Relaxed structures: SnPtSe4

The amount of Bi in a sheet of SnPtSe4 was varied, by putting it in place of one Sn atom in cells of 36 and 24 atoms. In each cell the atoms and the in-plane lattice relaxed.

Bi substituting for Sn in a sheet of SnPtSe4, 16.7% Bi, relaxed in PBEsol (VASP):
36
Lattice="6.5123 11.3067 0 -13.0247 0 0 0 0 16.0137" pbc="T T F"
Se -7.739 1.885 6.504
Se -1.301 1.973 6.46
Se -7.753 5.648 6.513
Se -1.241 5.659 6.513
Se 5.211 9.334 6.46
Se -1.227 9.422 6.504
Se -10.583 0 6.587
Se -4.202 0 6.634
Se -10.701 3.77 6.635
Se -4.2 3.781 6.627
Se -4.189 7.537 6.635
Se 2.312 7.525 6.627
Sn -6.512 0 8.007
Bi 0 0 8.007
Pt -9.744 1.897 8.009
Pt -3.281 1.897 8.004
Sn -6.512 3.769 8.007
Sn 0 3.776 8.007
Pt -3.256 5.653 8.007
Pt 3.256 5.653 8.007
Sn -6.512 7.531 8.007
Sn 0 7.538 8.007
Pt -3.232 9.409 8.009
Pt 3.232 9.409 8.004
Se -8.822 0 9.379
Se -2.442 0 9.427
Se -8.824 3.781 9.386
Se -2.323 3.77 9.379
Se -2.312 7.525 9.386
Se 4.189 7.537 9.379
Se -5.285 1.885 9.51
Se -5.272 5.648 9.501
Se 1.241 5.659 9.501
Se 1.227 9.422 9.51
Se -11.723 1.973 9.554
Se -5.211 9.334 9.554

Bi substituting for Sn in a sheet of SnPtSe4, 25% Bi, relaxed in PBEsol (VASP):
24
Lattice="-6.5235 7.5484 0 -6.5235 -7.5484 0 0 0 16.0137" pbc="T T F"
Se -7.83 -5.577 6.463
Se -7.752 -1.885 6.507
Se -7.752 1.885 6.507
Se -7.83 5.577 6.463
Se -4.202 -3.785 6.63
Se -10.602 0 6.588
Se -4.207 0 6.633
Se -4.202 3.785 6.63
Sn -6.524 -3.774 8.007
Pt -9.76 -1.898 8.008
Pt -3.287 -1.898 8.005
Sn -6.524 0 8.007
Bi 0 0 8.007
Pt -9.76 1.898 8.008
Pt -3.287 1.898 8.005
Sn -6.524 3.774 8.007
Se -8.845 -3.785 9.384
Se -8.84 0 9.38
Se -2.445 0 9.425
Se -8.845 3.785 9.384
Se -5.295 -1.885 9.507
Se -5.295 1.885 9.507
Se -5.217 -5.577 9.551
Se -5.217 5.577 9.551
